Relaxed structures: Ga3P2As

In Ga3P2As, every P atom was replaced by N or Sb. Each began in the structure of Ga3P2As, and the atoms and the lattice relaxed within its symmetry.

Ga3N2As (Imm2), relaxed in PBE (VASP):
{"group": "Imm2", "cell": {"a": 3.482, "b": 10.513, "c": 4.93}, "sites": [["As", "2b", 0, 0.5, 0.2453], ["Ga", "2a", 0, 0, 0.0745], ["Ga", "4d", 0, 0.3093, 0.9667], ["N", "4d", 0, 0.1733, 0.2484]]}

Ga3Sb2As (Imm2), relaxed in PBE (VASP):
{"group": "Imm2", "cell": {"a": 4.292, "b": 12.861, "c": 6.055}, "sites": [["As", "2b", 0, 0.5, 0.749], ["Ga", "2a", 0, 0, 0.0209], ["Ga", "4d", 0, 0.3422, 0.9894], ["Sb", "4d", 0, 0.1657, 0.7507]]}
